Relaxed structures: Ta2WRu9

Biaxial strain was applied to Ta2WRu9 in the (001) plane. Positive strain is tensile. The atoms and the rest of the lattice relaxed, so that the only stress is the imposed one.

Ta2WRu9 (P4/mmm), -1% biaxial strain in the (001) plane, relaxed in PBEsol (VASP):
{"group": "P4/mmm", "cell": {"a": 3.8, "c": 11.666}, "sites": [["Ru", "1b", 0, 0, 0.5], ["Ru", "2f", 0, 0.5, 0], ["Ru", "2g", 0, 0, 0.1687], ["Ru", "4i", 0, 0.5, 0.3376], ["Ta", "2h", 0.5, 0.5, 0.1658], ["W", "1d", 0.5, 0.5, 0.5]]}

Ta2WRu9 (P4/mmm), -0.5% biaxial strain in the (001) plane, relaxed in PBEsol (VASP):
{"group": "P4/mmm", "cell": {"a": 3.819, "c": 11.609}, "sites": [["Ru", "1b", 0, 0, 0.5], ["Ru", "2f", 0, 0.5, 0], ["Ru", "2g", 0, 0, 0.1686], ["Ru", "4i", 0, 0.5, 0.3376], ["Ta", "2h", 0.5, 0.5, 0.1658], ["W", "1d", 0.5, 0.5, 0.5]]}

Ta2WRu9 (P4/mmm), +0.5% biaxial strain in the (001) plane, relaxed in PBEsol (VASP):
{"group": "P4/mmm", "cell": {"a": 3.858, "c": 11.493}, "sites": [["Ru", "1b", 0, 0, 0.5], ["Ru", "2f", 0, 0.5, 0], ["Ru", "2g", 0, 0, 0.1684], ["Ru", "4i", 0, 0.5, 0.3375], ["Ta", "2h", 0.5, 0.5, 0.1658], ["W", "1d", 0.5, 0.5, 0.5]]}

Ta2WRu9 (P4/mmm), +1% biaxial strain in the (001) plane, relaxed in PBEsol (VASP):
{"group": "P4/mmm", "cell": {"a": 3.877, "c": 11.432}, "sites": [["Ru", "1b", 0, 0, 0.5], ["Ru", "2f", 0, 0.5, 0], ["Ru", "2g", 0, 0, 0.1683], ["Ru", "4i", 0, 0.5, 0.3375], ["Ta", "2h", 0.5, 0.5, 0.1658], ["W", "1d", 0.5, 0.5, 0.5]]}

Ta2WRu9 (P4/mmm), +1% biaxial strain in the (001) plane, other dimensions held, relaxed in PBEsol (VASP):
{"group": "P4/mmm", "cell": {"a": 3.877, "c": 11.552}, "sites": [["Ru", "1b", 0, 0, 0.5], ["Ru", "2f", 0, 0.5, 0], ["Ru", "2g", 0, 0, 0.1684], ["Ru", "4i", 0, 0.5, 0.3377], ["Ta", "2h", 0.5, 0.5, 0.1657], ["W", "1d", 0.5, 0.5, 0.5]]}
